Orthorhombic GaAl2B2P3N2 from first principles

GaAl2B2P3N2 was built from GaAl2B2N5 (Imm2; itself made from AlN by substitution) by replacing 60% of the N by P in an ordered pattern.

How was it computed?
The geometry is from r2SCAN (VASP, 520 eV cutoff) under symmetry constraints. Values from PBEsol (VASP) and the machine-learned potential PET-MAD-S 1.6 follow a separate relaxation.

Computing times, on virtual CPUs of a shared Intel Xeon server
Method | k-points | One run
r2SCAN (VASP) | 10×10×10 | 2.7 min on 6 CPUs
PBEsol (VASP) | 10×10×10 | 2.9 min on 2 CPUs
LAK (VASP) | 10×10×10 | 10 min on 2 CPUs
TM (VASP) | 10×10×10 | 6.5 min on 2 CPUs
HSE06 (VASP) | 6×6×6 | 34 min on 16 CPUs
PET-MAD-S 1.6 | n/a | under 1 s on 1 CPU
One run is the wall time to compute the 10-atom cell from scratch, at fixed geometry with those k-points, plus any analysis of its bands, orbitals and charges, which differs between methods.

A machine-learned potential finds that this structure, once disturbed, distorts and gains at least 244 meV per atom. The formation energy's elemental references include orthorhombic P. The density of states is a broadened average over interpolated bands, and can be 20% or more from the value at the Fermi level itself.

Where are the atoms?
The crystal is orthorhombic (Imm2). Its primitive cell in POSCAR format:
GaAl2B2P3N2
1.0
-3.27 0 0
0 0 -4.7692
1.635 -8.4654 -2.3846
B P N Al Ga
2 3 2 2 1
Direct
0.0946 0.9388 0.1892
0.9054 0.128 0.8108
0.1867 0.6012 0.3734
0 0.8008 0
0.8133 0.9746 0.6266
0.5943 0.1245 0.1885
0.4057 0.3131 0.8115
0.6826 0.2715 0.3653
0.3174 0.6368 0.6347
0.5 0.4607 0

What is known of its stability?
At 0 K, PET-MAD-S 1.6 finds it unstable, with imaginary vibration at the zone centre (down to 332i cm⁻¹).

What does the calculation predict?
Property | r2SCAN | PBEsol | PET-MAD-S 1.6
Formation energy (eV/atom) | −0.261 | −0.219 | −0.255
Volume per atom (Å³) | 13.20 | 12.85 | 13.10
Density of states within 0.4 eV of E_F (states/eV per atom) | 0.08 | 0.15 | n/a

It has no band gap in r2SCAN.